Crystal record: Sn2WCrS8 (Pmm2)

Sn2WCrS8 was derived from Sn2WMoS8 (Pmm2; itself made from WS2 by substitution) by replacing Mo by Cr.

Method
We optimised the atoms and lattice with plane-wave PBEsol in VASP, keeping the symmetry. For comparison we relaxed it with the machine-learned potential PET-OMat-S.

Computing times, on virtual CPUs of a shared server
Method | k-points | One run
PBEsol (VASP) | 10×3×5 | 2 min on 4 CPUs
r2SCAN (VASP) | 10×3×5 | 8.7 min on 1 CPU
PET-OMat-S | n/a | under 1 s on 1 CPU
One run is the wall time to compute the 12-atom cell from scratch, at fixed geometry with those k-points, plus any analysis of its bands, orbitals and charges, which differs between methods.

An atom moved by 0.8 Å as the cell relaxed, so its bonds may not be those that it was built with. The cell's proportions changed by 40% as it relaxed. The density of states is a broadened average over interpolated bands, and can be 20% or more from the value at the Fermi level itself. The properties listed below are for a state with no moment on Cr. The formation energy's elemental references include the S8 molecule.

Structure
The crystal is orthorhombic (Pmm2). Its primitive cell in extended XYZ format, in Å:
12
Lattice="3.1355 0 0 0 9.3091 0 0 0 7.9974" pbc="T T T"
S 1.568 1.562 1.43
S 0 5.969 3.804
S 1.568 7.747 1.43
S 0 3.34 3.804
S 0 1.363 4.295
S 1.568 6.115 6.498
S 0 7.946 4.295
S 1.568 3.194 6.498
Cr 0 4.655 5.676
Sn 1.568 4.655 0.651
Sn 1.568 0 7.275
W 0 0 2.327

Properties
Property | PBEsol | PET-OMat-S
Formation energy (eV/atom) | −0.351 | −0.272
Volume per atom (Å³) | 19.45 | 21.15
Bulk modulus (GPa) | n/a | 29
Density of states within 0.4 eV of E_F (states/eV per atom) | 0.38 | n/a

It has no band gap in PBEsol, and the states at the Fermi level are mainly Cr d and S p. Local-orbital LDA in the program SIESTA disagrees on the formation energy, giving −0.546 eV/atom.

Stability
At 0 K, PET-OMat-S finds no imaginary vibration in a supercell of 48 atoms.